Relaxed structures: Sc4YAlN6

The amount of C in Sc4YAlN6 was varied, by putting it in place of one N atom (site 1 of 3) in cells of 48 and 12 atoms. In each cell the atoms and the lattice relaxed.

C substituting for N (site 1 of 3) in Sc4YAlN6 (C2), 4.17% C, relaxed in PBE:
48
Lattice="4.6274 4.818 -5.2355 4.6241 -4.8153 -5.236 -6.488 -4.8191 -5.2451" pbc="T T T"
Sc 1.839 -3.193 -13.09
N -0.083 -6.372 -11.79
N 2.728 -4.87 -11.816
N 0.066 -3.17 -11.792
N 2.702 -1.56 -11.789
Sc 0.92 -4.808 -10.489
Y 3.696 -3.218 -10.475
Al 0.913 -1.606 -10.468
Al 6.466 -1.607 -10.485
Sc 3.69 -0.003 -10.475
N -1.007 -7.997 -9.161
N 1.941 -6.374 -9.184
N -0.928 -4.913 -9.175
N 1.764 -3.181 -9.18
N -0.863 -1.556 -9.178
N 4.704 -1.557 -9.176
N 1.853 -0.082 -9.176
N 7.41 -0.092 -9.166
Sc -0.01 -6.406 -7.861
Sc -2.784 -4.846 -7.856
Sc 2.775 -4.842 -7.86
Sc -0.013 -3.214 -7.868
Sc 5.545 -3.194 -7.856
Sc -2.783 -1.592 -7.859
Sc 2.753 -1.589 -7.854
Sc -0.025 0 -7.878
Sc 5.541 -0.03 -7.854
Sc 2.774 1.616 -7.857
N 0.914 -4.916 -6.552
N -1.807 -3.203 -6.573
N 1.004 1.661 -6.551
N -4.641 -4.912 -6.548
N 3.79 -3.167 -6.53
C 0.834 -1.559 -6.532
N 3.705 -0.083 -6.543
N 3.625 3.261 -6.543
Al 4.607 -1.6 -5.254
Sc 4.628 -4.81 -5.242
Y -3.709 -3.208 -5.248
Y 1.852 -3.232 -5.223
Al -0.901 -1.636 -5.233
Sc 1.853 0.018 -5.224
Y 4.627 1.607 -5.237
N -0.083 -3.191 -3.906
N 2.851 -1.558 -3.926
N 0.009 -0.052 -3.881
N 2.703 1.647 -3.92
Sc 0.926 -1.586 -2.615

C substituting for N (site 1 of 3) in Sc4YAlN6 (C2), 16.7% C, relaxed in PBE:
12
Lattice="-1.8248 -0.003 5.261 5.5751 0.0137 0.0357 2.7994 4.8695 0.0193" pbc="T T T"
Sc 0.012 0.019 0.018
Y 2.796 1.6 0.03
N 3.845 3.295 1.311
N 0.912 1.586 1.394
N 6.571 4.875 1.435
Sc 1.87 3.266 2.633
Sc 4.661 4.874 2.645
Sc 4.662 1.625 2.656
N 2.897 1.686 3.989
C 5.519 3.308 4.02
N 2.813 4.769 3.983
Al 3.663 3.242 5.154
